Relaxed structures: ZnInAlSeTe3

In ZnInAlSeTe3, every In atom was replaced by Ga or Tl. Each began in the structure of ZnInAlSeTe3, and the atoms and the lattice relaxed within its symmetry.

ZnInAlSeTe3 (P1), relaxed in r2SCAN (our DFT code):
7
Lattice="5.9629 0.0053 -0.0086 0.0605 5.9606 0 2.9392 2.9424 6.0784" pbc="T T T"
Al 3.134 2.87 0.014
Se 4.414 1.366 1.414
Te 1.735 4.528 1.532
In 5.952 2.86 2.95
Te 4.377 4.564 4.514
Te 7.668 7.198 4.514
Zn 2.947 2.949 6.077

ZnInAlSeTe3 (P1), relaxed in LDA (GPAW):
7
Lattice="5.8153 -0.0062 0.0003 0.0477 5.8037 0.0092 2.8696 2.8687 5.9175" pbc="T T T"
Zn 0.006 0.013 0.002
Al 3.052 2.784 0.021
Se 4.265 1.253 1.43
Te 1.714 4.465 1.528
In 5.802 2.774 2.885
Te 4.214 4.48 4.356
Te 7.536 6.978 4.371

ZnInAlSeTe3 (P1), relaxed in vdW-DF2 (VASP):
7
Lattice="6.1567 0.0029 -0.0113 0.06 6.1557 0.0012 3.031 3.0388 6.3049" pbc="T T T"
Al 3.231 2.964 0.018
Se 4.518 1.408 1.465
Te 1.827 4.68 1.597
In 6.145 2.958 3.063
Te 4.513 4.748 4.678
Te 7.91 7.395 4.677
Zn 3.047 3.037 6.294

ZnInAlSeTe3 (P1), relaxed in r2SCAN+SOC (our DFT code):
7
Lattice="5.9642 0.0061 -0.0086 0.0613 5.9618 0.0005 2.9402 2.9439 6.0817" pbc="T T T"
Al 3.136 2.87 0.014
Se 4.415 1.366 1.415
Te 1.736 4.529 1.532
In 5.953 2.862 2.951
Te 4.379 4.565 4.516
Te 7.671 7.202 4.517
Zn 2.948 2.952 6.081

ZnInAlSeTe3 (P1), relaxed in HSE12 (our DFT code):
7
Lattice="5.9588 0.0095 -0.0154 0.0647 5.964 -0.0042 2.9323 2.942 6.0561" pbc="T T T"
Al 3.131 2.877 0.006
Se 4.415 1.387 1.406
Te 1.737 4.514 1.531
In 5.949 2.868 2.934
Te 4.382 4.564 4.488
Te 7.646 7.199 4.484
Zn 2.942 2.947 6.055

ZnInAlSeTe3 (P1), relaxed in optB88-vdW (CP2K):
7
Lattice="5.9945 -0.0061 -0.0018 0.0494 5.9966 0.0097 2.9561 2.9644 6.1195" pbc="T T T"
Zn 0.008 0.018 0.015
Al 3.147 2.879 0.014
Se 4.378 1.335 1.453
Te 1.783 4.574 1.563
In 5.978 2.864 2.978
Te 4.377 4.635 4.524
Te 7.735 7.202 4.539

ZnGaAlSeTe3 (P1), relaxed in HSE06 (our DFT code):
7
Lattice="5.9338 0.0293 -0.0137 0.0842 5.949 -0.0025 2.9312 2.9462 5.8221" pbc="T T T"
Al 3.136 2.881 0.005
Se 4.475 1.466 1.438
Te 1.656 4.429 1.534
Ga 5.931 2.876 2.819
Te 4.442 4.507 4.245
Te 7.586 7.277 4.243
Zn 2.942 2.962 5.82

ZnGaAlSeTe3 (P1), relaxed in r2SCAN+SOC (our DFT code):
7
Lattice="5.9259 0.0249 -0.0078 0.0798 5.9347 0.0014 2.9309 2.9407 5.8309" pbc="T T T"
Al 3.134 2.867 0.013
Se 4.47 1.447 1.445
Te 1.646 4.429 1.531
Ga 5.922 2.864 2.828
Te 4.431 4.493 4.258
Te 7.586 7.265 4.26
Zn 2.938 2.96 5.829

ZnGaAlSeTe3 (P1), relaxed in HSE12 (our DFT code):
7
Lattice="5.9247 0.0282 -0.0133 0.083 5.9408 -0.0018 2.9266 2.9423 5.811" pbc="T T T"
Al 3.132 2.876 0.006
Se 4.469 1.465 1.435
Te 1.65 4.419 1.531
Ga 5.921 2.871 2.814
Te 4.437 4.498 4.237
Te 7.571 7.269 4.236
Zn 2.937 2.959 5.81

ZnGaAlSeTe3 (P1), relaxed in optB88-vdW (CP2K):
7
Lattice="5.9451 0.0112 0.0001 0.0662 5.9601 0.0108 2.9414 2.9556 5.9027" pbc="T T T"
Al 3.14 2.87 0.019
Se 4.434 1.416 1.486
Te 1.684 4.469 1.563
Ga 5.936 2.864 2.894
Te 4.418 4.559 4.295
Te 7.636 7.243 4.305
Zn 2.943 2.978 5.902

ZnTlAlSeTe3 (P1), relaxed in PBEsol (our DFT code):
7
Lattice="5.8717 -0.0054 -0.0152 0.049 5.8623 0.0014 2.8822 2.8905 6.1091" pbc="T T T"
Zn 0.003 0.01 0.001
Al 3.078 2.806 0.014
Se 4.27 1.24 1.415
Te 1.779 4.539 1.532
Tl 5.863 2.819 2.974
Te 4.207 4.557 4.524
Te 7.614 6.992 4.532

ZnTlAlSeTe3 (P1), relaxed in r2SCAN (our DFT code):
7
Lattice="5.9514 0.0022 -0.008 0.0573 5.9526 -0.0054 2.9329 2.9315 6.1893" pbc="T T T"
Zn 5.947 0.009 -0.006
Al 3.125 2.859 0.011
Se 4.363 1.325 1.403
Te 1.769 4.563 1.519
Tl 5.957 2.861 3.02
Te 4.322 4.587 4.623
Te 7.694 7.131 4.617

ZnTlAlSeTe3 (P1), relaxed in LDA (GPAW):
7
Lattice="5.8069 -0.0131 -0.0026 0.0407 5.7915 0.0069 2.8595 2.8572 6.0036" pbc="T T T"
Zn 0.003 0.011 0.003
Al 3.043 2.77 0.022
Se 4.22 1.204 1.416
Te 1.747 4.494 1.519
Tl 5.798 2.773 2.94
Te 4.157 4.504 4.439
Te 7.551 6.909 4.452

ZnTlAlSeTe3 (P1), relaxed in vdW-DF2 (VASP):
7
Lattice="6.1192 0.0153 -0.0112 0.072 6.1235 -0.0036 3.0194 3.0244 6.5407" pbc="T T T"
Al 3.215 2.948 0.016
Se 4.415 1.334 1.45
Te 1.905 4.734 1.595
Tl 6.128 2.963 3.176
Te 4.417 4.8 4.911
Te 7.95 7.29 4.909
Zn 3.027 3.024 6.54

ZnTlAlSeTe3 (P1), relaxed in r2SCAN+SOC (our DFT code):
7
Lattice="5.9531 0.0038 -0.0089 0.059 5.9517 -0.0024 2.9335 2.935 6.1786" pbc="T T T"
Zn 5.949 0.013 -0.007
Al 3.128 2.857 0.013
Se 4.369 1.327 1.405
Te 1.766 4.558 1.52
Tl 5.958 2.867 3.015
Te 4.327 4.588 4.611
Te 7.692 7.141 4.61

ZnTlAlSeTe3 (P1), relaxed in HSE12 (our DFT code):
7
Lattice="5.9509 0.0055 -0.0176 0.0606 5.9596 -0.0084 2.9242 2.9334 6.1385" pbc="T T T"
Zn 5.95 0.01 -0.016
Al 3.123 2.867 0.002
Se 4.377 1.355 1.395
Te 1.764 4.542 1.519
Tl 5.955 2.873 2.988
Te 4.333 4.582 4.567
Te 7.661 7.145 4.558

ZnTlAlSeTe3 (P1), relaxed in optB88-vdW (CP2K):
7
Lattice="5.9848 -0.0089 -0.0045 0.0465 5.9809 0.0094 2.9474 2.9553 6.2535" pbc="T T T"
Zn 5.991 0.01 0.013
Al 3.14 2.862 0.016
Se 4.319 1.275 1.436
Te 1.83 4.61 1.556
Tl 5.972 2.864 3.052
Te 4.313 4.673 4.655
Te 7.763 7.129 4.673

ZnGaAlSeTe3 (P1), held on the lattice of ZnInAlSeTe3, relaxed in HSE06 (our DFT code):
7
Lattice="5.9677 0.011 -0.016 0.0662 5.9719 -0.0048 2.9368 2.946 6.0699" pbc="T T T"
Al 3.141 2.883 0.008
Se 4.525 1.491 1.454
Te 1.636 4.421 1.569
Ga 5.956 2.871 2.939
Te 4.477 4.478 4.458
Te 7.567 7.299 4.451
Zn 2.949 2.953 6.068

ZnGaAlSeTe3 (P1), held on the lattice of ZnInAlSeTe3, relaxed in PBEsol (our DFT code):
7
Lattice="5.8888 -0.0015 -0.0059 0.0531 5.8812 0.0033 2.9019 2.9034 5.9991" pbc="T T T"
Zn 0.008 0.014 0.001
Al 3.097 2.828 0.018
Se 4.434 1.4 1.478
Te 1.63 4.405 1.575
Ga 5.874 2.815 2.917
Te 4.367 4.438 4.382
Te 7.519 7.16 4.387

ZnGaAlSeTe3 (P1), held on the lattice of ZnInAlSeTe3, relaxed in r2SCAN (our DFT code):
7
Lattice="5.9628 0.0059 -0.0087 0.0611 5.9607 0.0005 2.9393 2.9433 6.0788" pbc="T T T"
Al 3.139 2.871 0.017
Se 4.522 1.473 1.464
Te 1.628 4.424 1.569
Ga 5.951 2.861 2.95
Te 4.468 4.468 4.47
Te 7.573 7.29 4.469
Zn 2.948 2.953 6.077

ZnGaAlSeTe3 (P1), held on the lattice of ZnInAlSeTe3, relaxed in r2SCAN+SOC (our DFT code):
7
Lattice="5.9645 0.0062 -0.0087 0.0614 5.9619 0.0005 2.9403 2.9441 6.0816" pbc="T T T"
Al 3.141 2.871 0.017
Se 4.523 1.473 1.464
Te 1.628 4.426 1.568
Ga 5.953 2.862 2.951
Te 4.469 4.47 4.473
Te 7.576 7.292 4.472
Zn 2.949 2.955 6.08

ZnGaAlSeTe3 (P1), held on the lattice of ZnInAlSeTe3, relaxed in HSE12 (our DFT code):
7
Lattice="5.9588 0.0098 -0.0155 0.065 5.9639 -0.0039 2.9323 2.9424 6.0566" pbc="T T T"
Al 3.136 2.879 0.009
Se 4.52 1.491 1.452
Te 1.631 4.412 1.566
Ga 5.947 2.866 2.933
Te 4.472 4.469 4.448
Te 7.552 7.291 4.442
Zn 2.944 2.95 6.056

ZnGaAlSeTe3 (P1), held on the lattice of ZnInAlSeTe3, relaxed in optB88-vdW (CP2K):
7
Lattice="5.9949 -0.007 -0.0016 0.0486 5.997 0.0091 2.956 2.9636 6.1193" pbc="T T T"
Zn 0.009 0.021 0.013
Al 3.152 2.88 0.016
Se 4.485 1.439 1.5
Te 1.674 4.472 1.596
Ga 5.977 2.862 2.994
Te 4.46 4.545 4.477
Te 7.647 7.284 4.488
